Relaxed structures: Ga7BAs8

In Ga7BAs8, every As atom was replaced by N or P. Each began in the structure of Ga7BAs8, and the atoms and the lattice relaxed within its symmetry.

Ga7BN8 (Pm), relaxed in PBEsol:
{"group": "Pm", "cell": {"a": 5.047, "b": 6.225, "c": 5.369, "beta": 90.04}, "sites": [["B", "1b", 0.9976, 0.5, 0.667], ["Ga", "1a", 0.5001, 0, 0.3291], ["Ga", "1a", 0.9991, 0, 0.6641], ["Ga", "1b", 0.4982, 0.5, 0.3509], ["Ga", "2c", 0.4969, 0.2615, 0.8272], ["Ga", "2c", 0.9998, 0.2629, 0.1667], ["N", "1a", 0.3833, 0, 0.6696], ["N", "1a", 0.8814, 0, 0.3196], ["N", "1b", 0.3164, 0.5, 0.6678], ["N", "1b", 0.8854, 0.5, 0.3854], ["N", "2c", 0.3821, 0.2544, 0.1662], ["N", "2c", 0.8866, 0.286, 0.8131]]}

Ga7BP8 (Pm), relaxed in PBEsol:
{"group": "Pm", "cell": {"a": 6.178, "b": 7.511, "c": 6.487, "beta": 90.01}, "sites": [["B", "1b", 0.996, 0.5, 0.668], ["Ga", "1a", 0.001, 0, 0.6643], ["Ga", "1a", 0.5014, 0, 0.3316], ["Ga", "1b", 0.4995, 0.5, 0.3488], ["Ga", "2c", 0.0007, 0.2633, 0.1663], ["Ga", "2c", 0.5002, 0.2614, 0.8273], ["P", "1a", 0.3817, 0, 0.6705], ["P", "1a", 0.8787, 0, 0.3197], ["P", "1b", 0.3235, 0.5, 0.6674], ["P", "1b", 0.8817, 0.5, 0.3788], ["P", "2c", 0.3797, 0.2536, 0.1659], ["P", "2c", 0.8837, 0.2813, 0.816]]}

Ga7BP8 (Pm), held on the lattice of Ga7BAs8, relaxed in r2SCAN:
{"group": "Pm", "cell": {"a": 6.452, "b": 7.844, "c": 6.772, "beta": 90.01}, "sites": [["B", "1b", 0.9946, 0.5, 0.6681], ["Ga", "1a", 0.004, 0, 0.6604], ["Ga", "1a", 0.5024, 0, 0.3308], ["Ga", "1b", 0.4971, 0.5, 0.3474], ["Ga", "2c", 0.0023, 0.2617, 0.1681], ["Ga", "2c", 0.4974, 0.2605, 0.8282], ["P", "1a", 0.3824, 0, 0.6681], ["P", "1a", 0.8781, 0, 0.3204], ["P", "1b", 0.3261, 0.5, 0.6675], ["P", "1b", 0.882, 0.5, 0.3772], ["P", "2c", 0.3799, 0.2531, 0.1667], ["P", "2c", 0.8831, 0.281, 0.8169]]}

Ga7BP8 (Pm), held on the lattice of Ga7BAs8, relaxed in PBEsol:
{"group": "Pm", "cell": {"a": 6.435, "b": 7.829, "c": 6.758, "beta": 90.01}, "sites": [["B", "1b", 0.9947, 0.5, 0.6683], ["Ga", "1a", 0.004, 0, 0.6604], ["Ga", "1a", 0.5022, 0, 0.3309], ["Ga", "1b", 0.4971, 0.5, 0.3483], ["Ga", "2c", 0.002, 0.2625, 0.1679], ["Ga", "2c", 0.4976, 0.2612, 0.8279], ["P", "1a", 0.383, 0, 0.6685], ["P", "1a", 0.8783, 0, 0.3197], ["P", "1b", 0.3236, 0.5, 0.6676], ["P", "1b", 0.8822, 0.5, 0.3793], ["P", "2c", 0.3802, 0.2533, 0.1667], ["P", "2c", 0.8837, 0.2824, 0.8161]]}
